Relaxed structures: Ba2Ti3Se8

Films of Ba2Ti3Se8 with (110) faces were cut to different thicknesses. Each has the bulk's composition, and bare surfaces. Indices refer to the conventional cell of the ordered crystal (C2/m). The in-plane lattice was held at the bulk's, and all atoms relaxed.

Ba2Ti3Se8 (C2/m), relaxed in PBEsol (GPAW):
{"group": "C2/m", "cell": {"a": 15.287, "b": 7.389, "c": 6.569, "beta": 106.67}, "sites": [["Ba", "4i", 0.247, 0.5, 0.183], ["Se", "4i", 0.0963, 0, 0.3866], ["Se", "4i", 0.1063, 0.5, 0.4562], ["Se", "8j", 0.0931, 0.2452, 0.8909], ["Ti", "2a", 0, 0, 0], ["Ti", "4h", 0, 0.2593, 0.5]]}

The (110) surface of Ba2Ti3Se8 (C2/m), 6.6 Å film, relaxed in r2SCAN (VASP):
13
Lattice="6.6462 -0.0337 0 -2.26 8.2937 0 0 0 18.1946" pbc="T T F"
Se 2.646 0.001 6.882
Se -0.994 4.792 6.856
Ba -0.166 1.6 7.143
Ti 0.831 6.202 7.827
Se 2.262 3.743 8.103
Se 3.234 7.018 8.255
Ti 4.403 4.899 9.097
Se 5.572 2.781 9.94
Se -0.101 6.089 10.092
Ti 1.33 3.63 10.368
Ba 2.326 8.232 11.052
Se 1.775 1.537 11.312
Se 3.154 5.04 11.339

The (110) surface of Ba2Ti3Se8 (C2/m), 6.6 Å film, relaxed in PBEsol (GPAW):
13
Lattice="6.5695 -0.0001 0 -2.1925 8.2017 0 0 0 18.1946" pbc="T T F"
Se -0.965 4.748 6.873
Se 2.603 0.041 6.965
Ba -0.163 1.608 7.192
Ti 0.848 6.131 7.857
Se 2.255 3.726 8.08
Se 3.238 6.969 8.233
Ti 4.377 4.873 9.097
Se 5.516 2.778 9.961
Se -0.07 6.021 10.115
Ti 1.336 3.616 10.338
Ba 2.348 8.139 11.003
Se 1.774 1.504 11.23
Se 3.149 4.999 11.322

The (110) surface of Ba2Ti3Se8 (C2/m), 13.2 Å film, relaxed in r2SCAN (VASP):
26
Lattice="6.6462 -0.0337 0 -2.26 8.2937 0 0 0 24.7912" pbc="T T F"
Se -0.893 4.948 6.715
Se 2.729 0.248 7.144
Ba -0.107 1.802 7.068
Ti 0.84 6.283 7.798
Se 3.306 7.091 7.983
Se 2.153 3.858 8.342
Ti 4.256 5.001 8.946
Se 5.6 2.965 9.841
Se -0.19 6.288 10.016
Ba 4.351 0.172 10.683
Ti 1.113 4.059 10.795
Se 3.268 5.402 11.227
Se 1.778 1.844 11.665
Se 0.399 4.626 13.126
Se 5.555 1.035 13.564
Ti 1.064 2.411 13.996
Ba 4.473 6.266 14.108
Se 2.367 0.183 14.775
Se 3.224 3.472 14.951
Ti 4.567 1.436 15.845
Se 0.025 2.612 16.45
Se 3.258 7.64 16.808
Ti 1.337 0.188 16.993
Se -0.552 6.223 17.647
Ba 2.284 4.669 17.723
Se 3.07 1.523 18.076

The (110) surface of Ba2Ti3Se8 (C2/m), 13.2 Å film, relaxed in PBEsol (GPAW):
26
Lattice="6.5695 -0.0001 0 -2.1925 8.2017 0 0 0 24.7912" pbc="T T F"
Se -0.84 4.861 6.787
Ba -0.09 1.754 7.162
Se 2.744 0.251 7.375
Ti 0.871 6.129 7.898
Se 3.341 6.975 7.981
Se 2.145 3.757 8.399
Ti 4.195 4.939 9.039
Se 5.559 2.923 9.903
Se -0.184 6.173 10.089
Ba 4.287 0.128 10.639
Ti 1.13 4.006 10.825
Se 3.277 5.34 11.301
Se 1.776 1.799 11.675
Se 0.409 4.62 13.116
Se 5.477 1.079 13.49
Ti 1.054 2.413 13.967
Ba 4.467 6.29 14.153
Se 2.369 0.246 14.703
Se 3.195 3.496 14.888
Ti 4.559 1.48 15.752
Se 0.039 2.662 16.392
Se 3.221 7.645 16.81
Ti 1.313 0.289 16.893
Se -0.56 6.168 17.416
Ba 2.275 4.665 17.629
Se 3.025 1.557 18.004

The (110) surface of Ba2Ti3Se8 (C2/m), 19.8 Å film, relaxed in r2SCAN (VASP):
39
Lattice="6.6462 -0.0337 0 -2.26 8.2937 0 0 0 31.3878" pbc="T T F"
Se -0.846 4.983 6.633
Ba -0.062 1.835 6.987
Se 2.773 0.285 7.106
Ti 0.877 6.305 7.729
Se 3.348 7.113 7.884
Se 2.186 3.886 8.276
Ti 4.283 5.039 8.881
Se 5.637 3.002 9.755
Se -0.156 6.313 9.95
Ba 4.374 0.223 10.567
Ti 1.14 4.083 10.731
Se 3.289 5.449 11.151
Se 1.829 1.881 11.621
Se 0.389 4.67 13.046
Se 5.568 1.137 13.446
Ti 1.095 2.451 13.944
Ba 4.524 6.467 13.937
Se 3.264 3.602 14.727
Se 2.27 0.295 15.06
Ti 4.42 1.538 15.694
Se -0.075 2.815 16.328
Se 3.317 7.768 16.661
Ti 1.099 0.658 17.443
Ba 2.056 4.903 17.451
Se 3.273 1.939 17.942
Se -0.455 6.734 18.342
Se 0.366 1.228 19.766
Se 3.291 5.921 20.237
Ti -1.205 7.32 20.657
Ba 4.467 2.853 20.82
Se 0.091 5.09 21.438
Se 3.203 0.074 21.632
Ti 2.298 6.331 22.507
Se 4.394 7.483 23.112
Se 3.232 4.257 23.504
Ti -0.943 5.099 23.659
Se -0.578 2.825 24.282
Ba 2.256 1.274 24.401
Se 0.781 6.42 24.755

The (110) surface of Ba2Ti3Se8 (C2/m), 19.8 Å film, relaxed in PBEsol (GPAW):
39
Lattice="6.5695 -0.0001 0 -2.1925 8.2017 0 0 0 31.3878" pbc="T T F"
Se -0.826 4.838 6.772
Ba -0.075 1.731 7.141
Se 2.753 0.22 7.373
Ti 0.883 6.097 7.892
Se 3.354 6.947 7.956
Se 2.156 3.726 8.383
Ti 4.201 4.916 9.025
Se 5.57 2.898 9.882
Se -0.17 6.139 10.087
Ba 4.301 0.117 10.605
Ti 1.137 3.953 10.813
Se 3.273 5.319 11.279
Se 1.826 1.774 11.697
Se 0.371 4.584 13.087
Se 5.483 1.143 13.448
Ti 1.083 2.386 13.984
Ba 4.504 6.445 13.996
Se 3.239 3.581 14.699
Se 2.262 0.278 15.078
Ti 4.377 1.545 15.694
Se -0.078 2.812 16.31
Se 3.323 7.711 16.689
Ti 1.101 0.705 17.404
Ba 2.058 4.847 17.392
Se 3.271 1.947 17.94
Se -0.378 6.708 18.3
Se 0.358 1.317 19.691
Se 3.288 5.974 20.108
Ti -1.145 7.339 20.575
Ba 4.453 2.973 20.783
Se 0.162 5.153 21.301
Se 3.184 0.192 21.505
Ti 2.36 6.376 22.363
Se 4.406 7.566 23.005
Se 3.208 4.346 23.432
Ti -0.891 5.195 23.496
Se -0.568 2.871 24.014
Ba 2.26 1.36 24.246
Se 0.819 6.455 24.616
